Relaxed structures: W2TiMoS8

In W2TiMoS8, one Mo atom in 4 was replaced by V, Sb or Bi. All runs used one cell of 48 atoms, in which the atoms and the lattice relaxed.

W2TiMoS8 (P3m1), relaxed in r2SCAN+D3(BJ):
{"group": "P3m1", "cell": {"a": 3.202, "c": 24.558}, "sites": [["Mo", "1b", "1/3", "2/3", 0.6256], ["S", "1a", 0, 0, 0.0614], ["S", "1a", 0, 0, 0.1875], ["S", "1a", 0, 0, 0.5628], ["S", "1a", 0, 0, 0.6884], ["S", "1b", "1/3", "2/3", 0.3122], ["S", "1b", "1/3", "2/3", 0.4383], ["S", "1b", "1/3", "2/3", 0.8126], ["S", "1b", "1/3", "2/3", 0.9368], ["Ti", "1a", 0, 0, 0.8747], ["W", "1a", 0, 0, 0.3753], ["W", "1b", "1/3", "2/3", 0.1245]]}

W2TiMoS8 (P3m1), relaxed in rVV10:
{"group": "P3m1", "cell": {"a": 3.248, "c": 24.703}, "sites": [["Mo", "1b", "1/3", "2/3", 0.6256], ["S", "1a", 0, 0, 0.0608], ["S", "1a", 0, 0, 0.188], ["S", "1a", 0, 0, 0.5623], ["S", "1a", 0, 0, 0.689], ["S", "1b", "1/3", "2/3", 0.3116], ["S", "1b", "1/3", "2/3", 0.4389], ["S", "1b", "1/3", "2/3", 0.8123], ["S", "1b", "1/3", "2/3", 0.9372], ["Ti", "1a", 0, 0, 0.8747], ["W", "1a", 0, 0, 0.3752], ["W", "1b", "1/3", "2/3", 0.1244]]}

W2TiMoS8 (P3m1), relaxed in r2SCAN+rVV10+SOC:
{"group": "P3m1", "cell": {"a": 3.206, "c": 24.743}, "sites": [["Mo", "1c", "2/3", "1/3", 0.3747], ["S", "1a", 0, 0, 0.3122], ["S", "1a", 0, 0, 0.4371], ["S", "1a", 0, 0, 0.8127], ["S", "1a", 0, 0, 0.9379], ["S", "1c", "2/3", "1/3", 0.0635], ["S", "1c", "2/3", "1/3", 0.1869], ["S", "1c", "2/3", "1/3", 0.5622], ["S", "1c", "2/3", "1/3", 0.6875], ["Ti", "1a", 0, 0, 0.1252], ["W", "1a", 0, 0, 0.6248], ["W", "1c", "2/3", "1/3", 0.8753]]}

V substituting for Mo in W2TiMoS8 (P3m1), 1 in 4, relaxed in r2SCAN+D3(BJ):
{"group": "P3m1", "cell": {"a": 6.412, "c": 24.407}, "sites": [["Mo", "3d", 0.5001, 0.0002, 0.3745], ["S", "1a", 0, 0, 0.064], ["S", "1a", 0, 0, 0.1887], ["S", "1a", 0, 0, 0.5601], ["S", "1a", 0, 0, 0.6868], ["S", "1c", "2/3", "1/3", 0.3117], ["S", "1c", "2/3", "1/3", 0.4373], ["S", "1c", "2/3", "1/3", 0.8122], ["S", "1c", "2/3", "1/3", 0.9389], ["S", "3d", 0.0002, 0.5001, 0.5601], ["S", "3d", 0.0003, 0.5002, 0.1889], ["S", "3d", 0.1634, 0.3268, 0.313], ["S", "3d", 0.1634, 0.3269, 0.436], ["S", "3d", 0.1667, 0.3333, 0.8122], ["S", "3d", 0.1667, 0.3334, 0.9389], ["S", "3d", 0.5, 0.0001, 0.6868], ["S", "3d", 0.5001, 0.0002, 0.0641], ["Ti", "1c", "2/3", "1/3", 0.1267], ["Ti", "3d", 0.1667, 0.3333, 0.1265], ["V", "1a", 0, 0, 0.3745], ["W", "1a", 0, 0, 0.8756], ["W", "1c", "2/3", "1/3", 0.6234], ["W", "3d", 0, 0.5, 0.8756], ["W", "3d", 0.1667, 0.3333, 0.6235]]}

V substituting for Mo in W2TiMoS8 (P3m1), 1 in 4, relaxed in rVV10:
{"group": "P3m1", "cell": {"a": 6.502, "c": 24.574}, "sites": [["Mo", "3d", 0.5001, 0.0001, 0.3744], ["S", "1a", 0, 0, 0.0634], ["S", "1a", 0, 0, 0.1888], ["S", "1a", 0, 0, 0.5598], ["S", "1a", 0, 0, 0.6876], ["S", "1c", "2/3", "1/3", 0.3111], ["S", "1c", "2/3", "1/3", 0.4377], ["S", "1c", "2/3", "1/3", 0.8117], ["S", "1c", "2/3", "1/3", 0.9395], ["S", "3d", 0.0002, 0.5001, 0.5597], ["S", "3d", 0.0003, 0.5002, 0.189], ["S", "3d", 0.1634, 0.3269, 0.3125], ["S", "3d", 0.1635, 0.327, 0.4364], ["S", "3d", 0.1667, 0.3333, 0.8117], ["S", "3d", 0.1667, 0.3334, 0.9395], ["S", "3d", 0.5, 0.0001, 0.6876], ["S", "3d", 0.5001, 0.0002, 0.0635], ["Ti", "1c", "2/3", "1/3", 0.1265], ["Ti", "3d", 0.1667, 0.3333, 0.1263], ["V", "1a", 0, 0, 0.3744], ["W", "1a", 0, 0, 0.8756], ["W", "1c", "2/3", "1/3", 0.6236], ["W", "3d", 0, 0.5, 0.8756], ["W", "3d", 0.1667, 0.3333, 0.6237]]}

V substituting for Mo in W2TiMoS8 (P3m1), 1 in 4, relaxed in r2SCAN+rVV10+SOC:
{"group": "P3m1", "cell": {"a": 6.418, "c": 24.58}, "sites": [["Mo", "3d", 0.5001, 0.0002, 0.3748], ["S", "1a", 0, 0, 0.0642], ["S", "1a", 0, 0, 0.1883], ["S", "1a", 0, 0, 0.5606], ["S", "1a", 0, 0, 0.6865], ["S", "1c", "2/3", "1/3", 0.3123], ["S", "1c", "2/3", "1/3", 0.4372], ["S", "1c", "2/3", "1/3", 0.8123], ["S", "1c", "2/3", "1/3", 0.9383], ["S", "3d", 0.0002, 0.5001, 0.5605], ["S", "3d", 0.0003, 0.5001, 0.1885], ["S", "3d", 0.1634, 0.3268, 0.3136], ["S", "3d", 0.1635, 0.3269, 0.4359], ["S", "3d", 0.1667, 0.3333, 0.8123], ["S", "3d", 0.1667, 0.3334, 0.9383], ["S", "3d", 0.5, 0.0001, 0.6865], ["S", "3d", 0.5001, 0.0002, 0.0643], ["Ti", "1c", "2/3", "1/3", 0.1266], ["Ti", "3d", 0.1667, 0.3333, 0.1264], ["V", "1a", 0, 0, 0.3748], ["W", "1a", 0, 0, 0.8753], ["W", "1c", "2/3", "1/3", 0.6235], ["W", "3d", 0, 0.5, 0.8753], ["W", "3d", 0.1667, 0.3333, 0.6235]]}

Sb substituting for Mo in W2TiMoS8 (P3m1), 1 in 4, relaxed in r2SCAN+D3(BJ):
{"group": "P3m1", "cell": {"a": 6.48, "c": 24.459}, "sites": [["Mo", "3d", 0.0031, 0.5015, 0.3742], ["S", "1a", 0, 0, 0.0638], ["S", "1a", 0, 0, 0.1876], ["S", "1a", 0, 0, 0.5619], ["S", "1a", 0, 0, 0.6875], ["S", "1c", "2/3", "1/3", 0.3124], ["S", "1c", "2/3", "1/3", 0.4361], ["S", "1c", "2/3", "1/3", 0.8129], ["S", "1c", "2/3", "1/3", 0.9384], ["S", "3d", 0, 0.5, 0.5619], ["S", "3d", 0.0005, 0.5003, 0.0635], ["S", "3d", 0.1667, 0.3333, 0.8129], ["S", "3d", 0.1667, 0.3334, 0.9384], ["S", "3d", 0.1751, 0.3502, 0.4384], ["S", "3d", 0.1754, 0.3508, 0.31], ["S", "3d", 0.5, 0, 0.6875], ["S", "3d", 0.5003, 0.0006, 0.1874], ["Sb", "1a", 0, 0, 0.3739], ["Ti", "1c", "2/3", "1/3", 0.1246], ["Ti", "3d", 0.1667, 0.3334, 0.1258], ["W", "1a", 0, 0, 0.8756], ["W", "1c", "2/3", "1/3", 0.6247], ["W", "3d", 0, 0.5, 0.8756], ["W", "3d", 0.1667, 0.3334, 0.6247]]}

Sb substituting for Mo in W2TiMoS8 (P3m1), 1 in 4, relaxed in rVV10:
{"group": "P3m1", "cell": {"a": 6.578, "c": 24.57}, "sites": [["Mo", "3d", 0.0043, 0.5021, 0.3741], ["S", "1a", 0, 0, 0.0637], ["S", "1a", 0, 0, 0.1884], ["S", "1a", 0, 0, 0.5614], ["S", "1a", 0, 0, 0.6883], ["S", "1c", "2/3", "1/3", 0.3119], ["S", "1c", "2/3", "1/3", 0.4365], ["S", "1c", "2/3", "1/3", 0.8123], ["S", "1c", "2/3", "1/3", 0.9391], ["S", "3d", 0.0001, 0.5, 0.6883], ["S", "3d", 0.0016, 0.5008, 0.0628], ["S", "3d", 0.1667, 0.3333, 0.8123], ["S", "3d", 0.1667, 0.3334, 0.9391], ["S", "3d", 0.1766, 0.3531, 0.4392], ["S", "3d", 0.177, 0.3539, 0.309], ["S", "3d", 0.5, 0.0001, 0.5614], ["S", "3d", 0.5009, 0.0018, 0.1875], ["Sb", "1a", 0, 0, 0.3737], ["Ti", "1c", "2/3", "1/3", 0.1229], ["Ti", "3d", 0.1667, 0.3334, 0.1262], ["W", "1a", 0, 0, 0.8757], ["W", "1c", "2/3", "1/3", 0.6249], ["W", "3d", 0, 0.5, 0.8757], ["W", "3d", 0.1667, 0.3334, 0.6248]]}

Sb substituting for Mo in W2TiMoS8 (P3m1), 1 in 4, relaxed in r2SCAN+rVV10+SOC:
{"group": "P3m1", "cell": {"a": 6.487, "c": 24.62}, "sites": [["Mo", "3d", 0.0031, 0.5016, 0.3745], ["S", "1a", 0, 0, 0.0638], ["S", "1a", 0, 0, 0.1871], ["S", "1a", 0, 0, 0.5624], ["S", "1a", 0, 0, 0.6873], ["S", "1c", "2/3", "1/3", 0.313], ["S", "1c", "2/3", "1/3", 0.436], ["S", "1c", "2/3", "1/3", 0.8129], ["S", "1c", "2/3", "1/3", 0.9378], ["S", "3d", 0, 0.5, 0.5624], ["S", "3d", 0.0004, 0.5002, 0.0637], ["S", "3d", 0.1667, 0.3333, 0.8129], ["S", "3d", 0.1667, 0.3334, 0.9378], ["S", "3d", 0.1751, 0.3502, 0.4383], ["S", "3d", 0.1754, 0.3508, 0.3106], ["S", "3d", 0.5, 0, 0.6872], ["S", "3d", 0.5002, 0.0005, 0.187], ["Sb", "1a", 0, 0, 0.3742], ["Ti", "1c", "2/3", "1/3", 0.1246], ["Ti", "3d", 0.1667, 0.3334, 0.1256], ["W", "1a", 0, 0, 0.8754], ["W", "1c", "2/3", "1/3", 0.6248], ["W", "3d", 0, 0.5, 0.8753], ["W", "3d", 0.1667, 0.3334, 0.6248]]}

Bi substituting for Mo in W2TiMoS8 (P3m1), 1 in 4, relaxed in r2SCAN+D3(BJ):
{"group": "P3m1", "cell": {"a": 6.504, "c": 24.437}, "sites": [["Bi", "1a", 0, 0, 0.3737], ["Mo", "3d", 0.0073, 0.5037, 0.3741], ["S", "1a", 0, 0, 0.0639], ["S", "1a", 0, 0, 0.1877], ["S", "1a", 0, 0, 0.562], ["S", "1a", 0, 0, 0.6875], ["S", "1c", "2/3", "1/3", 0.3129], ["S", "1c", "2/3", "1/3", 0.4354], ["S", "1c", "2/3", "1/3", 0.813], ["S", "1c", "2/3", "1/3", 0.9384], ["S", "3d", 0.0001, 0.5001, 0.6875], ["S", "3d", 0.0008, 0.5004, 0.0635], ["S", "3d", 0.1667, 0.3333, 0.813], ["S", "3d", 0.1667, 0.3334, 0.9384], ["S", "3d", 0.1813, 0.3627, 0.4399], ["S", "3d", 0.1818, 0.3636, 0.3083], ["S", "3d", 0.5001, 0.0002, 0.5621], ["S", "3d", 0.5005, 0.001, 0.1872], ["Ti", "1c", "2/3", "1/3", 0.1242], ["Ti", "3d", 0.1667, 0.3334, 0.1258], ["W", "1a", 0, 0, 0.8757], ["W", "1c", "2/3", "1/3", 0.6249], ["W", "3d", 0, 0.5, 0.8757], ["W", "3d", 0.1667, 0.3334, 0.6248]]}

Bi substituting for Mo in W2TiMoS8 (P3m1), 1 in 4, relaxed in rVV10:
{"group": "P3m1", "cell": {"a": 6.6, "c": 24.558}, "sites": [["Bi", "1a", 0, 0, 0.3735], ["Mo", "3d", 0.0081, 0.5041, 0.374], ["S", "1a", 0, 0, 0.0641], ["S", "1a", 0, 0, 0.1887], ["S", "1a", 0, 0, 0.5616], ["S", "1a", 0, 0, 0.6883], ["S", "1c", "2/3", "1/3", 0.3123], ["S", "1c", "2/3", "1/3", 0.4358], ["S", "1c", "2/3", "1/3", 0.8125], ["S", "1c", "2/3", "1/3", 0.9391], ["S", "3d", 0.0002, 0.5001, 0.6884], ["S", "3d", 0.0027, 0.5014, 0.0627], ["S", "3d", 0.1666, 0.3333, 0.8125], ["S", "3d", 0.1667, 0.3334, 0.9391], ["S", "3d", 0.1821, 0.3643, 0.4407], ["S", "3d", 0.1827, 0.3654, 0.3072], ["S", "3d", 0.5002, 0.0003, 0.5618], ["S", "3d", 0.5014, 0.0028, 0.1871], ["Ti", "1c", "2/3", "1/3", 0.1213], ["Ti", "3d", 0.1667, 0.3334, 0.1266], ["W", "1a", 0, 0, 0.8758], ["W", "1c", "2/3", "1/3", 0.6252], ["W", "3d", 0, 0.5, 0.8757], ["W", "3d", 0.1667, 0.3334, 0.625]]}

Bi substituting for Mo in W2TiMoS8 (P3m1), 1 in 4, relaxed in r2SCAN+rVV10+SOC:
{"group": "P3m1", "cell": {"a": 6.511, "c": 24.593}, "sites": [["Bi", "1a", 0, 0, 0.3739], ["Mo", "3d", 0.0076, 0.5038, 0.3744], ["S", "1a", 0, 0, 0.064], ["S", "1a", 0, 0, 0.1873], ["S", "1a", 0, 0, 0.5625], ["S", "1a", 0, 0, 0.6872], ["S", "1c", "2/3", "1/3", 0.3135], ["S", "1c", "2/3", "1/3", 0.4353], ["S", "1c", "2/3", "1/3", 0.8131], ["S", "1c", "2/3", "1/3", 0.9378], ["S", "3d", 0.0001, 0.5, 0.6873], ["S", "3d", 0.0007, 0.5004, 0.0636], ["S", "3d", 0.1667, 0.3333, 0.8131], ["S", "3d", 0.1667, 0.3334, 0.9378], ["S", "3d", 0.1814, 0.3627, 0.4399], ["S", "3d", 0.182, 0.3639, 0.3088], ["S", "3d", 0.5001, 0.0002, 0.5626], ["S", "3d", 0.5005, 0.001, 0.1868], ["Ti", "1c", "2/3", "1/3", 0.1242], ["Ti", "3d", 0.1667, 0.3334, 0.1257], ["W", "1a", 0, 0, 0.8754], ["W", "1c", "2/3", "1/3", 0.625], ["W", "3d", 0, 0.5, 0.8754], ["W", "3d", 0.1667, 0.3334, 0.6249]]}
